Relaxed structures: La2AgCu3Al4

One point defect at a time was put into La2AgCu3Al4: Al vacancy (site 3 of 3); La-on-Cu antisite (4-fold site). The perfect cell has 30 atoms. Its lattice was held, and the atoms relaxed.

La2AgCu3Al4 (P-4m2), relaxed in r2SCAN:
{"group": "P-4m2", "cell": {"a": 4.316, "c": 10.371}, "sites": [["Ag", "1b", 0.5, 0.5, 0], ["Al", "1c", 0.5, 0.5, 0.5], ["Al", "1d", 0, 0, 0.5], ["Al", "2g", 0, 0.5, 0.134], ["Cu", "1a", 0, 0, 0], ["Cu", "2g", 0, 0.5, 0.374], ["La", "2g", 0, 0.5, 0.7474]]}

La2AgCu3Al4 (P-4m2), relaxed in PBEsol:
{"group": "P-4m2", "cell": {"a": 4.284, "c": 10.246}, "sites": [["Ag", "1b", 0.5, 0.5, 0], ["Al", "1c", 0.5, 0.5, 0.5], ["Al", "1d", 0, 0, 0.5], ["Al", "2g", 0, 0.5, 0.1356], ["Cu", "1a", 0, 0, 0], ["Cu", "2g", 0, 0.5, 0.3743], ["La", "2g", 0, 0.5, 0.7479]]}

A neutral Al vacancy (site 3 of 3) in La2AgCu3Al4 (P-4m2), 30-atom cell, relaxed in r2SCAN:
29
Lattice="4.3158 4.3158 0 -8.6317 4.3158 0 0 0 10.3709" pbc="T T T"
Cu -4.316 4.316 0.023
Cu -0.021 4.345 0.062
Cu -4.295 8.603 0.062
Al 2.158 4.316 1.342
Al -6.43 4.33 1.372
Al -2.202 4.302 1.372
La -4.312 2.158 2.573
La -4.319 6.473 2.573
La 0 2.158 2.682
Cu 2.158 4.316 3.846
Cu -6.468 4.311 3.869
Cu -2.163 4.321 3.869
Al -2.223 2.161 5.179
Al -4.316 4.316 5.214
Al 0.006 4.388 5.18
Al -6.408 6.471 5.179
Al -2.158 6.474 5.208
Al -4.321 8.56 5.18
Cu 0 2.158 6.315
Cu -4.313 2.171 6.573
Cu -4.319 6.46 6.573
La -6.546 4.324 7.781
La -2.086 4.307 7.781
La 2.158 4.316 7.752
Al -4.214 2.194 9.075
Al -4.417 6.438 9.075
Ag -1.748 2.151 10.266
Ag 1.748 2.165 10.266
Ag -2.158 6.474 10.364

A neutral Al vacancy (site 3 of 3) in La2AgCu3Al4 (P-4m2), 30-atom cell, relaxed in PBEsol:
29
Lattice="4.284 4.284 0 -8.5679 4.284 0 0 0 10.2458" pbc="T T T"
Cu -4.284 4.284 0.03
Cu -0.032 4.318 0.048
Cu -4.252 8.534 0.048
Al 2.142 4.284 1.309
Al -2.188 4.249 1.359
Al -6.38 4.319 1.359
La -4.287 6.435 2.531
La 0.003 6.416 2.531
La 0 2.142 2.649
Cu -6.423 4.281 3.819
Cu -2.145 4.287 3.819
Cu 2.142 4.284 3.791
Al -2.191 2.145 5.121
Al -4.284 4.284 5.148
Al 0.008 4.339 5.121
Al -6.377 6.422 5.121
Al -2.142 6.426 5.14
Al -4.292 8.512 5.121
Cu 0 2.142 6.323
Cu -4.28 2.155 6.499
Cu -4.288 6.413 6.499
La -6.506 4.278 7.694
La -2.062 4.29 7.694
La 2.142 4.284 7.672
Al -4.155 2.189 8.974
Al -4.413 6.379 8.974
Ag -1.661 2.132 10.104
Ag 1.661 2.152 10.104
Ag -2.142 6.426 10.236

A neutral La-on-Cu antisite (4-fold site) in La2AgCu3Al4 (P-4m2), 30-atom cell, relaxed in r2SCAN:
{"group": "C222", "cell": {"a": 6.104, "b": 18.311, "c": 10.371}, "sites": [["Ag", "2b", 0, 0.5, 0], ["Ag", "4g", 0, 0.1674, 0], ["Al", "2c", 0, 0.5, 0.5], ["Al", "2d", 0, 0, 0.5], ["Al", "4h", 0, 0.1709, 0.5], ["Al", "4h", 0, 0.3305, 0.5], ["Al", "4k", 0.25, 0.25, 0.1344], ["Al", "8l", 0.2076, 0.4063, 0.8418], ["Cu", "4g", 0, 0.3334, 0], ["Cu", "4k", 0.25, 0.25, 0.3723], ["Cu", "8l", 0.2485, 0.4149, 0.6142], ["La", "2a", 0, 0, 0], ["La", "4k", 0.25, 0.25, 0.7468], ["La", "8l", 0.2363, 0.0835, 0.2653]]}

A neutral La-on-Cu antisite (4-fold site) in La2AgCu3Al4 (P-4m2), 30-atom cell, relaxed in PBEsol:
{"group": "C222", "cell": {"a": 6.058, "b": 18.175, "c": 10.246}, "sites": [["Ag", "2b", 0, 0.5, 0], ["Ag", "4g", 0, 0.1672, 0], ["Al", "2c", 0, 0.5, 0.5], ["Al", "2d", 0, 0, 0.5], ["Al", "4h", 0, 0.1704, 0.5], ["Al", "4h", 0, 0.3312, 0.5], ["Al", "4k", 0.25, 0.25, 0.1361], ["Al", "8l", 0.207, 0.4059, 0.8431], ["Cu", "4g", 0, 0.3316, 0], ["Cu", "4k", 0.25, 0.25, 0.373], ["Cu", "8l", 0.2493, 0.4152, 0.6149], ["La", "2a", 0, 0, 0], ["La", "4k", 0.25, 0.25, 0.7459], ["La", "8l", 0.2358, 0.0831, 0.2641]]}
